Relaxed structures: MnGa2S2Se2

In MnGa2S2Se2, every Mn atom was replaced by Mg or Cd. Each began in the structure of MnGa2S2Se2, and the atoms and the lattice relaxed within its symmetry.

MnGa2S2Se2 (P1), spin-polarized, relaxed in PBEsol:
7
Lattice="5.4571 -0.0023 -0.0011 -0.0061 5.49 -0.0023 -2.6877 -2.6595 5.2712" pbc="T T T"
Mn 0.01 0.006 0.007
Se 4 1.43 1.44
S 1.444 4.205 1.359
Ga 0.074 2.873 2.632
Se -1.379 -1.102 3.822
S 1.389 1.488 3.907
Ga 0.044 0.215 5.262

MnGa2S2Se2 (P1), spin-polarized, relaxed in r2SCAN+rVV10:
7
Lattice="5.5193 -0.0027 0 -0.0065 5.5492 -0.0095 -2.7171 -2.6948 5.2658" pbc="T T T"
Mn 0.007 0.008 0.007
Se 4.048 1.488 1.433
S 1.46 4.214 1.358
Ga 0.077 2.899 2.625
Se -1.353 -1.125 3.821
S 1.367 1.493 3.893
Ga 0.043 0.213 5.254

MnGa2S2Se2 (P1), spin-polarized, relaxed in LC-ωPBE:
7
Lattice="5.5492 -0.0032 -0.0006 -0.0071 5.5811 -0.0043 -2.7321 -2.705 5.2108" pbc="T T T"
Mn 0.006 0.015 0.008
S 1.45 4.183 1.331
Se 4.087 1.547 1.411
Ga 0.074 2.917 2.601
Se -1.306 -1.142 3.79
S 1.323 1.525 3.872
Ga 0.043 0.214 5.201

MgGa2S2Se2 (P1), relaxed in PBEsol:
7
Lattice="5.5842 -0.0051 -0.0003 -0.009 5.618 0.0004 -2.7481 -2.7175 5.2169" pbc="T T T"
Mg 0.005 0.02 0.009
S 1.491 4.241 1.368
Se 4.071 1.524 1.459
Ga 0.075 2.935 2.608
Se -1.342 -1.11 3.753
S 1.367 1.503 3.846
Ga 0.045 0.222 5.21

MgGa2S2Se2 (P1), relaxed in r2SCAN:
7
Lattice="5.6286 -0.0036 -0.0008 -0.0075 5.6606 0.0004 -2.7712 -2.7389 5.2563" pbc="T T T"
Mg 0.003 0.019 0.008
Se 4.135 1.565 1.439
S 1.476 4.248 1.352
Ga 0.077 2.958 2.628
Se -1.326 -1.148 3.813
S 1.35 1.541 3.901
Ga 0.043 0.224 5.249

MgGa2S2Se2 (P1), relaxed in LC-ωPBE:
7
Lattice="5.5929 -0.0038 -0.001 -0.0077 5.6251 -0.0022 -2.7537 -2.724 5.1824" pbc="T T T"
Mg 0.004 0.019 0.008
S 1.459 4.2 1.325
Se 4.118 1.576 1.409
Ga 0.075 2.939 2.589
Se -1.297 -1.151 3.766
S 1.32 1.538 3.85
Ga 0.042 0.219 5.174

CdGa2S2Se2 (P1), relaxed in PBEsol:
7
Lattice="5.6084 -0.0034 -0.0018 -0.0074 5.6431 0.0032 -2.7623 -2.7277 5.2498" pbc="T T T"
Cd 0.008 0.046 0.011
S 1.524 4.235 1.405
Se 4.059 1.547 1.497
Ga 0.076 2.943 2.626
Se -1.329 -1.087 3.745
S 1.353 1.481 3.846
Ga 0.042 0.223 5.242

CdGa2S2Se2 (P1), relaxed in r2SCAN:
7
Lattice="5.6935 -0.0034 0.0003 -0.0074 5.7253 0.0014 -2.8023 -2.7692 5.2586" pbc="T T T"
Cd 0.007 0.043 0.01
S 1.524 4.257 1.388
Se 4.149 1.613 1.476
Ga 0.078 2.986 2.63
Se -1.305 -1.131 3.776
S 1.332 1.525 3.872
Ga 0.043 0.226 5.252

CdGa2S2Se2 (P1), relaxed in r2SCAN+rVV10:
7
Lattice="5.6455 -0.0035 0.0002 -0.0074 5.6768 -0.0073 -2.7787 -2.7537 5.2335" pbc="T T T"
Cd 0.007 0.038 0.01
S 1.528 4.242 1.393
Se 4.098 1.582 1.475
Ga 0.078 2.957 2.611
Se -1.316 -1.114 3.747
S 1.339 1.486 3.829
Ga 0.042 0.218 5.222

CdGa2S2Se2 (P1), relaxed in LC-ωPBE:
7
Lattice="5.6325 -0.0029 -0.0012 -0.0069 5.6642 -0.0006 -2.7739 -2.7417 5.2027" pbc="T T T"
Cd 0.007 0.043 0.009
Se 4.12 1.609 1.443
S 1.493 4.198 1.356
Ga 0.075 2.954 2.6
Se -1.279 -1.135 3.751
S 1.304 1.522 3.843
Ga 0.042 0.22 5.194

CdGa2S2Se2 (P1), held on the lattice of MnGa2S2Se2, relaxed in HSE06:
7
Lattice="5.6172 -0.0032 -0.0001 -0.0071 5.6491 0.005 -2.7652 -2.7293 5.2827" pbc="T T T"
Cd 0.006 0.046 0.01
S 1.516 4.219 1.403
Se 4.08 1.573 1.493
Ga 0.077 2.947 2.644
Se -1.306 -1.101 3.786
S 1.334 1.495 3.885
Ga 0.042 0.224 5.277

CdGa2S2Se2 (P1), held on the lattice of MnGa2S2Se2, relaxed in PBEsol:
7
Lattice="5.4571 -0.0023 -0.0011 -0.0061 5.4901 -0.0023 -2.6877 -2.6595 5.2712" pbc="T T T"
Cd 0.006 0.038 0.01
S 1.523 4.167 1.435
Se 3.914 1.469 1.518
Ga 0.078 2.863 2.633
Se -1.337 -1.03 3.745
S 1.358 1.395 3.828
Ga 0.041 0.214 5.261

CdGa2S2Se2 (P1), held on the lattice of MnGa2S2Se2, relaxed in r2SCAN:
7
Lattice="5.567 -0.0027 -0.0005 -0.0066 5.5981 -0.0018 -2.7411 -2.7112 5.2859" pbc="T T T"
Cd 0.006 0.039 0.01
S 1.52 4.198 1.414
Se 4.03 1.548 1.494
Ga 0.078 2.919 2.641
Se -1.312 -1.084 3.783
S 1.334 1.458 3.867
Ga 0.041 0.219 5.277

CdGa2S2Se2 (P1), held on the lattice of MnGa2S2Se2, relaxed in LC-ωPBE:
7
Lattice="5.5492 -0.0031 -0.0005 -0.007 5.581 -0.0046 -2.7321 -2.7053 5.211" pbc="T T T"
Cd 0.007 0.039 0.01
S 1.492 4.162 1.373
Se 4.039 1.564 1.455
Ga 0.076 2.91 2.601
Se -1.285 -1.104 3.745
S 1.308 1.474 3.828
Ga 0.042 0.213 5.2
